Relaxed structures: CaMg2N2

In CaMg2N2, every Ca atom was replaced by Zn, Sr or Cd. Each began in the structure of CaMg2N2, and the atoms and the lattice relaxed within its symmetry.

CaMg2N2 (P-3m1), relaxed in MS2 (VASP):
{"group": "P-3m1", "cell": {"a": 3.525, "c": 6.053}, "sites": [["Ca", "1b", 0, 0, 0.5], ["Mg", "2d", "1/3", "2/3", 0.8601], ["N", "2d", "1/3", "2/3", 0.2332]]}

ZnMg2N2 (P-3m1), unstable to distortion according to a learned potential, relaxed in r2SCAN (VASP):
{"group": "P-3m1", "cell": {"a": 3.45, "c": 5.444}, "sites": [["Mg", "2d", "1/3", "2/3", 0.832], ["N", "2d", "1/3", "2/3", 0.2531], ["Zn", "1b", 0, 0, 0.5]]}

ZnMg2N2 (P-3m1), unstable to distortion according to a learned potential, relaxed in PBEsol (VASP):
{"group": "P-3m1", "cell": {"a": 3.462, "c": 5.417}, "sites": [["Mg", "2d", "1/3", "2/3", 0.8297], ["N", "2d", "1/3", "2/3", 0.2556], ["Zn", "1b", 0, 0, 0.5]]}

ZnMg2N2 (P-3m1), unstable to distortion according to a learned potential, relaxed in MS2 (VASP):
{"group": "P-3m1", "cell": {"a": 3.448, "c": 5.432}, "sites": [["Mg", "2d", "1/3", "2/3", 0.8307], ["N", "2d", "1/3", "2/3", 0.2534], ["Zn", "1b", 0, 0, 0.5]]}

SrMg2N2 (P-3m1), relaxed in MS2 (VASP):
{"group": "P-3m1", "cell": {"a": 3.607, "c": 6.339}, "sites": [["Mg", "2d", "1/3", "2/3", 0.8695], ["N", "2d", "1/3", "2/3", 0.2196], ["Sr", "1b", 0, 0, 0.5]]}

CdMg2N2 (P-3m1), unstable to distortion according to a learned potential, relaxed in r2SCAN (VASP):
{"group": "P-3m1", "cell": {"a": 3.515, "c": 5.901}, "sites": [["Cd", "1b", 0, 0, 0.5], ["Mg", "2d", "1/3", "2/3", 0.8476], ["N", "2d", "1/3", "2/3", 0.2292]]}

CdMg2N2 (P-3m1), unstable to distortion according to a learned potential, relaxed in MS2 (VASP):
{"group": "P-3m1", "cell": {"a": 3.509, "c": 5.905}, "sites": [["Cd", "1b", 0, 0, 0.5], ["Mg", "2d", "1/3", "2/3", 0.8462], ["N", "2d", "1/3", "2/3", 0.2288]]}

SrMg2N2 (P-3m1), held on the lattice of CaMg2N2, relaxed in r2SCAN (VASP):
{"group": "P-3m1", "cell": {"a": 3.53, "c": 6.058}, "sites": [["Mg", "2d", "1/3", "2/3", 0.8684], ["N", "2d", "1/3", "2/3", 0.2217], ["Sr", "1b", 0, 0, 0.5]]}

SrMg2N2 (P-3m1), held on the lattice of CaMg2N2, relaxed in PBEsol (VASP):
{"group": "P-3m1", "cell": {"a": 3.528, "c": 6.043}, "sites": [["Mg", "2d", "1/3", "2/3", 0.8669], ["N", "2d", "1/3", "2/3", 0.2243], ["Sr", "1b", 0, 0, 0.5]]}

SrMg2N2 (P-3m1), held on the lattice of CaMg2N2, relaxed in MS2 (VASP):
{"group": "P-3m1", "cell": {"a": 3.525, "c": 6.053}, "sites": [["Mg", "2d", "1/3", "2/3", 0.8683], ["N", "2d", "1/3", "2/3", 0.2224], ["Sr", "1b", 0, 0, 0.5]]}
